Relaxed structures: Sr3HfV2O9

One point defect at a time was put into Sr3HfV2O9: O vacancy (next to 2 V); Sr vacancy (site 1 of 2); H interstitial. The perfect cell has 30 atoms. Its lattice was held, and the atoms relaxed.

Sr3HfV2O9 (P-3m1), spin-polarized, relaxed in r2SCAN:
{"group": "P-3m1", "cell": {"a": 5.554, "c": 6.812}, "sites": [["Hf", "1b", 0, 0, 0.5], ["O", "3e", 0, 0.5, 0], ["O", "6i", 0.1725, 0.345, 0.6763], ["Sr", "1a", 0, 0, 0], ["Sr", "2d", "1/3", "2/3", 0.3308], ["V", "2d", "1/3", "2/3", 0.845]]}

Sr3HfV2O9 (P-3m1), spin-polarized, relaxed in PBEsol:
{"group": "P-3m1", "cell": {"a": 5.525, "c": 6.78}, "sites": [["Hf", "1b", 0, 0, 0.5], ["O", "3e", 0, 0.5, 0], ["O", "6i", 0.1728, 0.3456, 0.6769], ["Sr", "1a", 0, 0, 0], ["Sr", "2d", "1/3", "2/3", 0.3303], ["V", "2d", "1/3", "2/3", 0.8455]]}

A neutral O vacancy (next to 2 V) in Sr3HfV2O9 (P-3m1), 30-atom cell, spin-polarized, relaxed in r2SCAN:
{"group": "C2/m", "cell": {"a": 9.62, "b": 5.554, "c": 13.624, "beta": 90.0}, "sites": [["Hf", "4i", 0.0006, 0, 0.7505], ["O", "2d", 0, 0.5, 0.5], ["O", "4e", 0.25, 0.25, 0], ["O", "4f", 0.25, 0.25, 0.5], ["O", "4i", 0.1779, 0, 0.3293], ["O", "4i", 0.1896, 0, 0.8227], ["O", "8j", 0.0654, 0.2581, 0.1499], ["O", "8j", 0.0793, 0.2585, 0.661], ["Sr", "2a", 0, 0, 0], ["Sr", "2c", 0, 0, 0.5], ["Sr", "4i", 0.1672, 0.5, 0.3404], ["Sr", "4i", 0.1677, 0.5, 0.826], ["V", "4i", 0.164, 0.5, 0.5772], ["V", "4i", 0.1738, 0.5, 0.0806]]}

A neutral O vacancy (next to 2 V) in Sr3HfV2O9 (P-3m1), 30-atom cell, spin-polarized, relaxed in PBEsol:
{"group": "C2/m", "cell": {"a": 9.57, "b": 5.525, "c": 13.56, "beta": 90.0}, "sites": [["Hf", "4i", 0.0004, 0, 0.7509], ["O", "2d", 0, 0.5, 0.5], ["O", "4e", 0.25, 0.25, 0], ["O", "4f", 0.25, 0.25, 0.5], ["O", "4i", 0.1788, 0, 0.3293], ["O", "4i", 0.1897, 0, 0.8235], ["O", "8j", 0.0651, 0.259, 0.1497], ["O", "8j", 0.0794, 0.2587, 0.6605], ["Sr", "2a", 0, 0, 0], ["Sr", "2c", 0, 0, 0.5], ["Sr", "4i", 0.1675, 0.5, 0.8277], ["Sr", "4i", 0.1675, 0.5, 0.3406], ["V", "4i", 0.1641, 0.5, 0.5774], ["V", "4i", 0.1726, 0.5, 0.0799]]}

A neutral Sr vacancy (site 1 of 2) in Sr3HfV2O9 (P-3m1), 30-atom cell, spin-polarized, relaxed in r2SCAN:
{"group": "P-3m1", "cell": {"a": 5.554, "c": 13.624}, "sites": [["Hf", "2c", 0, 0, 0.2394], ["O", "3e", 0, 0.5, 0], ["O", "3f", 0, 0.5, 0.5], ["O", "6i", 0.1731, 0.3462, 0.3399], ["O", "6i", 0.1783, 0.3567, 0.8341], ["Sr", "1b", 0, 0, 0.5], ["Sr", "2d", "1/3", "2/3", 0.154], ["Sr", "2d", "1/3", "2/3", 0.6672], ["V", "2d", "1/3", "2/3", 0.4164], ["V", "2d", "1/3", "2/3", 0.9251]]}

A neutral Sr vacancy (site 1 of 2) in Sr3HfV2O9 (P-3m1), 30-atom cell, spin-polarized, relaxed in PBEsol:
{"group": "P-3m1", "cell": {"a": 5.525, "c": 13.56}, "sites": [["Hf", "2c", 0, 0, 0.241], ["O", "3e", 0, 0.5, 0], ["O", "3f", 0, 0.5, 0.5], ["O", "6i", 0.1727, 0.3454, 0.3397], ["O", "6i", 0.1786, 0.3572, 0.8347], ["Sr", "1b", 0, 0, 0.5], ["Sr", "2d", "1/3", "2/3", 0.1535], ["Sr", "2d", "1/3", "2/3", 0.668], ["V", "2d", "1/3", "2/3", 0.4176], ["V", "2d", "1/3", "2/3", 0.9243]]}

A neutral H interstitial in Sr3HfV2O9 (P-3m1), 30-atom cell, spin-polarized, relaxed in r2SCAN:
{"group": "C2/m", "cell": {"a": 9.62, "b": 5.554, "c": 13.624, "beta": 90.0}, "sites": [["H", "2b", 0, 0.5, 0], ["Hf", "2a", 0, 0, 0], ["Hf", "2c", 0, 0, 0.5], ["O", "4i", 0.0079, 0.5, 0.2581], ["O", "4i", 0.1636, 0, 0.4045], ["O", "4i", 0.1813, 0, 0.9196], ["O", "8j", 0.0807, 0.2502, 0.0976], ["O", "8j", 0.0944, 0.2602, 0.5827], ["O", "8j", 0.2409, 0.249, 0.7501], ["Sr", "4i", 0.0033, 0, 0.7483], ["Sr", "4i", 0.1668, 0.5, 0.4154], ["Sr", "4i", 0.1817, 0.5, 0.9048], ["V", "4i", 0.1643, 0.5, 0.1734], ["V", "4i", 0.1673, 0.5, 0.6701]]}

A neutral H interstitial in Sr3HfV2O9 (P-3m1), 30-atom cell, spin-polarized, relaxed in PBEsol:
{"group": "C2/m", "cell": {"a": 9.57, "b": 5.525, "c": 13.56, "beta": 90.0}, "sites": [["H", "2b", 0, 0.5, 0], ["Hf", "2a", 0, 0, 0], ["Hf", "2c", 0, 0, 0.5], ["O", "4i", 0.0072, 0.5, 0.2594], ["O", "4i", 0.1625, 0, 0.4029], ["O", "4i", 0.1805, 0, 0.9194], ["O", "8j", 0.0813, 0.2535, 0.0982], ["O", "8j", 0.0961, 0.2605, 0.5821], ["O", "8j", 0.2404, 0.2483, 0.7501], ["Sr", "4i", 0.0042, 0, 0.7478], ["Sr", "4i", 0.1668, 0.5, 0.4154], ["Sr", "4i", 0.1813, 0.5, 0.9042], ["V", "4i", 0.1644, 0.5, 0.1738], ["V", "4i", 0.1673, 0.5, 0.6703]]}
